Relaxed structures: In2BiTe

Films of In2BiTe were cut with (001), (010) or (110) faces. Each has the bulk's composition, and bare surfaces. Indices refer to the conventional cell of the ordered crystal (Cmcm). The in-plane lattice was held at the bulk's, and all atoms relaxed.

In2BiTe (Cmcm), relaxed in PBEsol:
{"group": "Cmcm", "cell": {"a": 4.662, "b": 18.027, "c": 6.139}, "sites": [["Bi", "4c", 0, 0.3061, 0.75], ["In", "4c", 0, 0.0907, 0.25], ["In", "4c", 0, 0.3203, 0.25], ["Te", "4c", 0, 0.0706, 0.75]]}

The (001) surface of In2BiTe (Cmcm), 12.4 Å film, relaxed in r2SCAN:
16
Lattice="4.674 0 0 -2.337 9.1479 0 0 0 22.2937" pbc="T T F"
Te 1.168 3.052 6.075
In 3.505 1.038 6.59
Bi -1.168 7.665 6.582
In 1.168 5.867 6.729
In 1.168 2.521 8.974
Te 1.168 5.348 9.564
In -1.168 7.228 9.561
Bi 3.505 0.931 9.885
Bi -1.168 8.217 12.409
In 3.505 1.92 12.732
Te 1.168 3.8 12.73
In 1.168 6.627 13.32
In 1.168 3.281 15.565
Bi 3.505 1.483 15.711
In -1.168 8.109 15.704
Te 1.168 6.096 16.219

The (001) surface of In2BiTe (Cmcm), 12.4 Å film, relaxed in PBEsol:
16
Lattice="4.662 0 0 -2.331 9.0129 0 0 0 22.2937" pbc="T T F"
Te 1.166 2.957 6.31
Bi -1.166 7.735 6.437
In 3.497 0.998 6.817
In 1.166 5.852 6.763
In 1.166 2.662 9.277
In -1.166 7.461 9.403
Te 1.166 5.559 9.645
Bi 3.497 0.917 9.935
Bi -1.166 8.096 12.359
Te 1.166 3.454 12.649
In 3.497 1.552 12.891
In 1.166 6.351 13.017
In 1.166 3.161 15.531
In -1.166 8.015 15.477
Bi 3.497 1.278 15.856
Te 1.166 6.056 15.984

The (010) surface of In2BiTe (Cmcm), 8.9 Å film, relaxed in r2SCAN:
8
Lattice="4.674 0 0 0 6.2213 0 0 0 19.2405" pbc="T T F"
Te 3.505 4.666 6.01
In 3.505 1.555 6.964
In 1.168 4.666 7.898
Bi 1.168 1.555 8.815
Bi 3.505 4.666 10.426
In 3.505 1.555 11.343
In 1.168 4.666 12.276
Te 1.168 1.555 13.23

The (010) surface of In2BiTe (Cmcm), 8.9 Å film, relaxed in PBEsol:
8
Lattice="4.662 0 0 0 6.1387 0 0 0 19.2405" pbc="T T F"
Te 3.497 4.604 6.06
In 3.497 1.535 7.042
In 1.166 4.604 7.921
Bi 1.166 1.535 8.913
Bi 3.497 4.604 10.327
In 3.497 1.535 11.319
In 1.166 4.604 12.198
Te 1.166 1.535 13.181

The (110) surface of In2BiTe (Cmcm), 9.1 Å film, relaxed in r2SCAN:
16
Lattice="9.4413 0 0 0 6.2213 0 0 0 20.3833" pbc="T T F"
Bi 7.739 1.555 6.332
Te 3.056 1.555 6.933
In 7.513 4.666 6.972
In 2.779 4.666 7.681
In 0.463 1.555 8.447
In 5.605 1.555 8.378
Te 5.305 4.666 9.044
Bi 0.238 4.666 9.215
Bi 6.757 1.555 11.168
Te 1.69 1.555 11.34
In 6.532 4.666 11.936
In 1.39 4.666 12.005
In 4.216 1.555 12.703
In 8.924 1.555 13.411
Te 3.939 4.666 13.45
Bi 8.698 4.666 14.051

The (110) surface of In2BiTe (Cmcm), 9.1 Å film, relaxed in PBEsol:
16
Lattice="9.3094 0 0 0 6.1387 0 0 0 20.3833" pbc="T T F"
Bi 7.509 1.535 6.317
In 7.255 4.604 6.974
Te 2.83 1.535 7.081
In 2.537 4.604 7.904
In 5.42 1.535 8.394
In 0.218 1.535 8.548
Te 5.14 4.604 9.114
Bi 9.241 4.604 9.357
Bi 6.966 1.535 11.026
Te 1.758 1.535 11.269
In 6.68 4.604 11.835
In 1.478 4.604 11.99
In 4.36 1.535 12.479
Te 4.068 4.604 13.302
In 8.952 1.535 13.409
Bi 8.698 4.604 14.066
